Relaxed structures: SrTiO3

One point defect at a time was put into SrTiO3: O vacancy; Ti vacancy; Sr vacancy. The perfect cell has 40 atoms. Its lattice was held, and the atoms relaxed.

SrTiO3 (R-3c), relaxed in r2SCAN:
{"group": "R-3c", "cell": {"a": 5.526, "c": 13.518}, "sites": [["O", "18e", 0, 0.4815, 0.75], ["Sr", "6a", 0, 0, 0.25], ["Ti", "6b", 0, 0, 0]]}

A neutral O vacancy in SrTiO3 (R-3c), 40-atom cell, spin-polarized, relaxed in r2SCAN:
39
Lattice="-5.5264 3.1907 -4.506 5.5264 3.1907 -4.506 0 -6.3813 -4.506" pbc="T T T"
Sr -0.006 0.031 -10.181
O -1.376 2.352 -10.157
O 2.694 -0.011 -10.123
Ti 0 -3.135 -8.973
Ti 2.755 1.607 -8.995
O 4.136 -3.949 -7.865
O -5.474 -1.595 -7.885
Sr -2.82 -1.595 -7.885
O 0.147 -1.595 -7.885
Sr 2.825 -1.595 -7.885
O -1.364 0.789 -7.852
O 4.136 0.758 -7.906
O -2.682 3.174 -7.862
Sr -0.005 3.228 -7.937
O 1.376 5.556 -7.895
O 1.357 0.919 -7.79
Ti 0 -0.056 -6.798
Ti 2.755 4.766 -6.764
O 1.373 3.85 -5.702
O -1.376 -5.543 -5.614
Sr -0.006 -3.221 -5.59
O 2.694 -3.18 -5.648
O -4.135 -0.771 -5.621
O -1.348 -0.779 -5.639
O 1.373 -0.66 -5.562
Sr -2.833 1.595 -5.632
Sr 2.82 1.595 -5.632
O 5.482 1.595 -5.632
O -4.135 3.962 -5.644
O -1.348 3.97 -5.626
Ti -0.001 -6.378 -4.504
Ti 2.755 -1.576 -4.501
O 1.357 2.272 -3.474
O 1.376 -2.365 -3.37
O -2.682 0.016 -3.403
O -1.364 2.401 -3.413
Sr -0.005 -0.037 -3.328
Ti -0.001 -3.194 -2.255
Ti 2.755 1.584 -2.27

A neutral O vacancy in SrTiO3 (R-3c), 40-atom cell, spin-polarized, relaxed in PBEsol:
39
Lattice="-5.5048 3.1782 -4.4812 5.5048 3.1782 -4.4812 0 -6.3564 -4.4812" pbc="T T T"
Sr -0.015 0.034 -10.129
O 2.623 -0.016 -10.06
O -1.366 2.311 -10.114
O -1.331 -2.35 -10.047
Ti 5.5 -3.177 -8.962
Ti -0.004 -3.107 -8.913
Ti 2.732 1.597 -8.94
O -1.364 -3.911 -7.853
O 4.108 0.724 -7.874
Sr -0.011 3.219 -7.895
O 1.36 5.502 -7.867
O 4.108 -3.902 -7.81
O -5.41 -1.589 -7.842
Sr -2.825 -1.589 -7.842
O 0.269 -1.589 -7.842
Sr 2.836 -1.589 -7.842
O -1.364 0.733 -7.831
O -2.604 3.148 -7.799
O 1.341 0.969 -7.725
Ti -0.004 -0.071 -6.771
Ti 5.5 -0.001 -6.722
Ti 2.732 4.743 -6.722
O 1.374 3.788 -5.702
O -1.366 -5.489 -5.571
Sr -0.015 -3.213 -5.555
O 2.623 -3.162 -5.624
O -1.331 -0.828 -5.637
O -4.114 -0.734 -5.578
Sr -2.839 1.589 -5.602
Sr 2.798 1.589 -5.602
O 5.414 1.589 -5.602
O -4.114 3.912 -5.625
O 1.374 -0.61 -5.501
Ti 2.732 -1.565 -4.481
O 1.341 2.209 -3.478
O -2.604 0.03 -3.404
O 1.36 -2.324 -3.336
Sr -0.011 -0.041 -3.308
Ti 2.732 1.581 -2.263

A neutral Ti vacancy in SrTiO3 (R-3c), 40-atom cell, spin-polarized, relaxed in r2SCAN:
{"group": "R-3", "cell": {"a": 11.053, "c": 13.518}, "sites": [["O", "18f", 0.0004, 0.7542, 0.7483], ["O", "18f", 0.0023, 0.7472, 0.249], ["O", "18f", 0.077, 0.9102, 0.4165], ["O", "18f", 0.0851, 0.1741, 0.9131], ["Sr", "6c", 0, 0, 0.2419], ["Sr", "18f", 0.0108, 0.5056, 0.7473], ["Ti", "3b", 0, 0, 0.5], ["Ti", "9d", 0, 0.5, 0.5], ["Ti", "9e", 0, 0.5, 0]]}

A neutral Ti vacancy in SrTiO3 (R-3c), 40-atom cell, spin-polarized, relaxed in PBEsol:
{"group": "R-3", "cell": {"a": 11.01, "c": 13.444}, "sites": [["O", "18f", 0.003, 0.7602, 0.7456], ["O", "18f", 0.0053, 0.744, 0.2461], ["O", "18f", 0.0674, 0.9008, 0.4163], ["O", "18f", 0.0848, 0.1737, 0.9134], ["Sr", "6c", 0, 0, 0.2417], ["Sr", "18f", 0.0132, 0.5071, 0.7472], ["Ti", "3b", 0, 0, 0.5], ["Ti", "9d", 0, 0.5, 0.5], ["Ti", "9e", 0, 0.5, 0]]}

A neutral Sr vacancy in SrTiO3 (R-3c), 40-atom cell, relaxed in r2SCAN:
{"group": "R-3m", "cell": {"a": 11.053, "c": 13.518}, "sites": [["O", "18f", 0, 0.2489, 0], ["O", "18g", 0, 0.2571, 0.5], ["O", "18h", 0.083, 0.166, 0.166], ["O", "18h", 0.0857, 0.1714, 0.6713], ["Sr", "3a", 0, 0, 0], ["Sr", "9d", 0, 0.5, 0.5], ["Sr", "9e", 0, 0.5, 0], ["Ti", "6c", 0, 0, 0.2534], ["Ti", "18h", 0.0043, 0.5022, 0.2489]]}
